Relaxed structures: Pt2Rh

The outermost plane of Pt on both faces of a (0001) film of Pt2Rh was replaced by Ni, Ir or Au. The film has 6 atoms in its cell. They relaxed, at the in-plane lattice that an earlier step gave it.

A (0001) film of Pt2Rh, about 14 Å thick ({111} on the underlying cubic axes), relaxed in PBE (VASP):
6
Lattice="2.7775 0 0 -1.3888 2.4054 0 0 0 24.2365" pbc="T T F"
Pt 0 1.604 6.498
Rh 0 0 8.745
Pt 1.389 0.802 10.954
Pt 0 1.604 13.282
Rh 0 0 15.492
Pt 1.389 0.802 17.738

A (0001) film of Pt2Rh, about 14 Å thick ({111} on the underlying cubic axes), with Ni for the outermost Pt, spin-polarized, relaxed in PBE (VASP):
6
Lattice="2.7775 0 0 -1.3888 2.4054 0 0 0 24.2403" pbc="T T F"
Ni 0 1.604 6.721
Rh 0 0 8.68
Pt 1.389 0.802 10.944
Pt 0 1.604 13.297
Rh 0 0 15.56
Ni 1.389 0.802 17.52

A (0001) film of Pt2Rh, about 14 Å thick ({111} on the underlying cubic axes), with Ir for the outermost Pt, relaxed in PBE (VASP):
6
Lattice="2.7775 0 0 -1.3888 2.4054 0 0 0 24.2403" pbc="T T F"
Ir 0 1.604 6.579
Rh 0 0 8.693
Pt 1.389 0.802 10.943
Pt 0 1.604 13.297
Rh 0 0 15.548
Ir 1.389 0.802 17.661

A (0001) film of Pt2Rh, about 14 Å thick ({111} on the underlying cubic axes), with Au for the outermost Pt, relaxed in PBE (VASP):
6
Lattice="2.7775 0 0 -1.3888 2.4054 0 0 0 24.2403" pbc="T T F"
Au 0 1.604 6.359
Rh 0 0 8.754
Pt 1.389 0.802 10.963
Pt 0 1.604 13.278
Rh 0 0 15.487
Au 1.389 0.802 17.881
